Crystal record: NbIrGa5 (P4/mmm)

This crystal was built from ZrIrGa5 (P4/mmm) by replacing Zr by Nb.

How was it computed?
Structure relaxed by r2SCAN in the program VASP. Relaxed separately: the machine-learned potential PET-OMat-S.

Computing times, on virtual CPUs of a shared Intel Xeon server
Method | k-points | One run
r2SCAN (VASP) | 9×9×6 | not given
r2SCAN (GPAW) | 9×9×6 | 2.2 min on 6 CPUs
LAK (VASP) | 9×9×6 | not given
mBEEF (VASP) | 9×9×6 | not given
PET-OMat-S | n/a | under 1 s on 1 CPU
PBEsol+DMFT (w2dynamics) | 10×10×6 | not given
One run is the wall time to compute the 7-atom cell from scratch, at fixed geometry with those k-points, plus any analysis of its bands, orbitals and charges, which differs between methods. DMFT's k-points and times are for primitive cells, which can have fewer atoms, and one run covers its bands and all the iterations of its loop.

A machine-learned potential finds that this structure, once disturbed, distorts and gains at least 19 meV per atom. The density of states is a broadened average over interpolated bands, and can be 20% or more from the value at the Fermi level itself.

Where are the atoms?
data_NbIrGa5
_symmetry_space_group_name_H-M 'P4/mmm'
_symmetry_Int_Tables_number 123
_cell_length_a 4.207
_cell_length_b 4.207
_cell_length_c 6.464
_cell_angle_alpha 90
_cell_angle_beta 90
_cell_angle_gamma 90
loop_
_atom_site_label
_atom_site_fract_x
_atom_site_fract_y
_atom_site_fract_z
Ga1 0.5 0.5 0
Ga2 0 0.5 0.2861
Nb1 0 0 0
Ir1 0 0 0.5

What does the calculation predict?
Property | Method and value
Formation energy (eV/atom) | r2SCAN gives −0.301, PET-OMat-S gives −0.263
Volume per atom (Å³) | r2SCAN gives 16.35, PET-OMat-S gives 16.92
Bulk modulus (GPa) | PET-OMat-S gives 118
Density of states at E_F (states/eV per atom) | r2SCAN gives 0.45

It has no band gap in r2SCAN. Dynamical mean-field theory (PBEsol+DMFT in w2dynamics; U = 3 eV and J = 0.48 eV on Nb d) describes the paramagnet at 600 K. Such results depend on U and J. The paramagnet is a Fermi liquid. It has a mass enhancement of 1.1 and no large unscreened d moment.

What is known of its stability?
At 0 K, PET-OMat-S finds it unstable, with imaginary vibration in a supercell of 56 atoms (down to 80i cm⁻¹).